Relaxed structures: Hf3Ta2S2Se8

One point defect at a time was put into Hf3Ta2S2Se8: Hf vacancy (site 3 of 3); Ta vacancy (next to 1 S and 5 Se). The perfect cell has 30 atoms. Its lattice was held, and the atoms relaxed.

A neutral Hf vacancy (site 3 of 3) in Hf3Ta2S2Se8 (Cm), 30-atom cell, relaxed in r2SCAN+D3(BJ):
29
Lattice="0.0002 7.2143 0.0001 -1.8526 0 8.6679 11.1993 -1.8032 0.0109" pbc="T T T"
Se 1.619 1.803 0.833
Se 1.572 5.402 0.83
S 7.042 1.778 1.095
S 7.048 5.407 1.09
Ta 8.434 3.566 1.741
Ta 8.846 -0.014 1.782
S 10.219 1.83 2.338
S 10.222 5.373 2.325
Se 4.258 0.007 2.631
Se 4.244 3.602 2.667
Hf 5.962 5.43 3.404
Hf 5.927 1.796 3.466
Se 7.8 -0.008 4.14
Se 7.837 3.61 4.172
Se 1.633 5.43 4.38
Se 1.532 1.809 4.5
Hf 3.274 3.669 5.249
Hf 3.278 -0.035 5.255
Se 5.163 1.823 5.908
Se 5.176 5.411 5.907
Se -1.035 -0.017 6.295
Se -1.053 3.617 6.295
Hf 0.885 1.816 7.047
Se 2.53 -0.014 7.695
Se 2.496 3.656 7.697
Se 7.551 -0.009 7.967
Se 7.583 3.606 7.979
Ta -1.795 3.647 8.55
Ta -1.776 7.173 8.548

A neutral Hf vacancy (site 3 of 3) in Hf3Ta2S2Se8 (Cm), 30-atom cell, relaxed in rVV10 (doubtful: it relaxed to a cell whose proportions differ from the given one's by over 8%):
29
Lattice="0.0004 7.3021 0.0002 -1.9118 0.0001 8.7211 11.2946 -1.8249 -0.0451" pbc="T T T"
Se 1.654 1.825 0.849
Se 1.61 5.465 0.849
S 7.091 5.469 1.046
S 7.078 1.796 1.053
Ta 8.937 -0.021 1.745
Ta 8.476 3.598 1.709
S 10.306 1.851 2.315
S 10.314 5.437 2.302
Se 4.261 0.007 2.597
Se 4.243 3.647 2.642
Hf 5.998 5.502 3.383
Hf 5.955 1.819 3.455
Se 7.859 -0.009 4.143
Se 7.899 3.652 4.182
Se 1.595 5.5 4.374
Se 1.504 1.833 4.494
Hf 3.277 -0.031 5.266
Hf 3.273 3.719 5.261
Se 5.191 1.849 5.938
Se 5.204 5.479 5.931
Se -1.076 -0.028 6.306
Se -1.1 3.667 6.307
Hf 0.863 1.844 7.085
Se 2.533 -0.019 7.743
Se 2.487 3.718 7.747
Se 7.556 -0.012 7.939
Se 7.592 3.651 7.963
Ta -1.859 3.691 8.6
Ta -1.828 7.262 8.596

A neutral Ta vacancy (next to 1 S and 5 Se) in Hf3Ta2S2Se8 (Cm), 30-atom cell, relaxed in r2SCAN+D3(BJ):
29
Lattice="0.0002 7.2143 0.0001 -1.8526 0 8.6679 11.1993 -1.8032 0.0109" pbc="T T T"
Ta 0.126 3.606 0.108
Se 1.617 1.818 0.818
Se 1.616 5.397 0.815
S 7.018 1.802 1.081
S 6.998 5.411 1.06
Ta 8.704 -0.067 1.542
Ta 8.719 3.654 1.537
S 10.177 1.805 2.33
S 10.137 5.407 2.318
Se 4.253 -0.005 2.697
Se 4.263 3.617 2.705
Hf 6.085 1.813 3.391
Hf 6.059 5.399 3.441
Se 7.824 0.002 4.139
Se 7.821 3.608 4.152
Se 1.555 1.815 4.486
Se 1.557 5.402 4.491
Hf 3.375 0.01 5.179
Hf 3.338 3.602 5.24
Se 5.135 1.794 5.932
Se 5.15 5.424 5.942
Se -1.014 0.004 6.272
Se -1.102 3.609 6.307
Hf 0.691 1.755 7.035
Hf 0.694 5.461 7.029
Se 2.514 0.002 7.746
Se 2.515 3.611 7.719
Se 7.597 0.035 7.943
Se 7.591 3.574 7.937

A neutral Ta vacancy (next to 1 S and 5 Se) in Hf3Ta2S2Se8 (Cm), 30-atom cell, relaxed in rVV10 (doubtful: it relaxed to a cell whose proportions differ from the given one's by over 8%):
29
Lattice="0.0004 7.3021 0.0002 -1.9118 0.0001 8.7211 11.2946 -1.8249 -0.0451" pbc="T T T"
Ta 0.144 3.649 0.115
Se 1.637 1.825 0.842
Se 1.635 5.479 0.836
S 7.062 1.822 1.033
S 7.039 5.479 1.022
Ta 8.78 -0.07 1.492
Ta 8.791 3.698 1.483
S 10.258 1.829 2.302
S 10.221 5.47 2.299
Se 4.255 -0.005 2.669
Se 4.266 3.661 2.679
Hf 6.125 1.839 3.369
Hf 6.1 5.462 3.427
Se 7.882 0.003 4.146
Se 7.878 3.651 4.165
Se 1.524 1.84 4.48
Se 1.527 5.466 4.485
Hf 3.383 0.012 5.182
Hf 3.335 3.645 5.257
Se 5.162 1.813 5.961
Se 5.174 5.493 5.973
Se -1.066 0.005 6.276
Se -1.162 3.654 6.329
Hf 0.665 1.773 7.072
Hf 0.666 5.532 7.065
Se 2.511 0.002 7.804
Se 2.516 3.656 7.773
Se 7.613 0.016 7.912
Se 7.602 3.635 7.904
